Monoclinic LaMnSO6 from first principles

The starting structure is that of PrCrTeO6 (P-31c), with Cr replaced by Mn, Te replaced by S, and Pr replaced by La.

Method
VASP relaxed the atoms and the lattice in PBE+U, with PBE PAW potentials (O, S, Mn_pv, La), a 520 eV cutoff, Gaussian smearing of 0.05 eV, U = 3.9 eV on Mn d and 5×5×2 k-points along the computed cell's own vectors. r2SCAN was run once at that geometry, with no U, from the same starting spins. The spins are collinear and spin–orbit coupling is left out, so no moment has an orbital part. An atom's moment is the part within a sphere round it, so the atoms' moments needn't add up to the cell's. In a test, such moments on V to Ni lay typically 0.2 to 0.4 μB from measured ordered moments. In a test, a search of spin orders like the one below ended with antiparallel spins for three in four known antiferromagnets, and with parallel ones for seven in eight ferromagnets.

Computing times, on virtual CPUs of a shared Intel Xeon server
Method | k-points | Work | Runs | Total CPU time
PBE+U (VASP) | 5×5×2 | 1 cell of 18 atoms, relaxed | 17 | 3 h
r2SCAN (VASP) | 5×5×2 | 1 cell of 18 atoms, fixed geometry | 1 | 52 min
A total includes any relaxation, mostly from another method's geometry, and further runs for band edges, spin states, other properties or references, whose cells and meshes can differ.

The PBE+U formation energy is against the pure elements, each relaxed by the same method but with no U on Mn. It includes the fitted corrections of Wang et al. (2021) that the Materials Project uses: −0.687 eV for each O and −1.668 eV for each Mn. In a test on known compounds, such values lay typically 0.05 eV per atom from measured enthalpies, and over 0.18 in one case of ten. It doesn't show whether the crystal is stable against other compounds.

Results
Property | Method and value
Net spin moment of the 18-atom cell | PBE+U gives 8.00 μB, r2SCAN gives 8.00 μB
Formation energy | PBE+U gives −2.273 eV/atom
Volume | PBE+U gives 12.18 Å³ per atom

In PBE+U the state given has parallel spins, and a gap at the computed k-points. Its spins started with sizes of 5 μB on Mn. The crystal was first relaxed from a start with parallel spins, and one other pattern of signs was then tried at that geometry. The first state was taken further. The other had antiparallel spins that cancel, and lay 8 meV per atom of Mn above it. So small a difference leaves the true order open. While the symmetry was kept, the lowest of these states had partly filled d levels and no gap. So it was relaxed again with no symmetry, which lets the d orbitals fill otherwise. That lowered it by 29 meV per atom, and gave the structure and values here. The orders weren't compared again. Any distortions of under 0.02 Å were then averaged out. The crystal started in the space group P-31c and ended in C2/c. That change may belong to this one state at 0 K, and need not be seen in a sample.

Structure
The crystal is monoclinic, C2/c (No. 15), with a = 5.119 Å, b = 8.495 Å, c = 10.082 Å, β = 91.0°. These and the sites are of the conventional cell, and the computed one has 18 atoms.

Element | Site | Position | Spin moment in PBE+U (μB) | Spin moment in r2SCAN (μB)
O | 8f | 0.1376, 0.2939, 0.3516 | 0.04 | 0.06
O | 8f | 0.2809, 0.1715, 0.1576 | −0.01 | 0.01
O | 8f | 0.1163, 0.0162, 0.3488 | −0.04 | −0.02
S | 4e | 0, 0.1669, 1/4 | 0.02 | 0.02
Mn | 4e | 0, 0.1681, 3/4 | 3.86 | 3.72
La | 4b | 0, 1/2, 0 | 0.01 | 0.01